Relaxed structures: ZrNCl

Sheets with different numbers of (0001) layers were taken from layered ZrNCl, stacked as in the bulk. Each sheet stands free in vacuum, and its atoms and in-plane lattice relaxed.

ZrNCl (R-3m), relaxed in LDA (SIESTA):
{"group": "R-3m", "cell": {"a": 3.573, "c": 26.983}, "sites": [["Cl", "6c", 0, 0, 0.3862], ["N", "6c", 0, 0, 0.1982], ["Zr", "6c", 0, 0, 0.1184]]}

A sheet of ZrNCl (R-3m), 1 layer, relaxed in LDA (SIESTA):
6
Lattice="3.5704 0 0 -1.7852 3.0921 0 0 0 19.2175" pbc="T T F"
Cl 1.785 1.031 6.535
Zr 0 0 8.305
N 0 2.061 8.759
N 0 0 10.459
Zr 0 2.061 10.913
Cl 1.785 1.031 12.683

A sheet of ZrNCl (R-3m), 2 layers, relaxed in LDA (SIESTA):
12
Lattice="3.5711 0 0 -1.7855 3.0927 0 0 0 28.393" pbc="T T F"
Cl 1.786 1.031 6.622
Zr 0 0 8.391
N 0 2.062 8.845
N 0 0 10.546
Zr 0 2.062 11
Cl 1.786 1.031 12.769
Cl 0 0 15.624
Zr 0 2.062 17.393
N 1.786 1.031 17.847
N 0 2.062 19.548
Zr 1.786 1.031 20.002
Cl 0 0 21.771
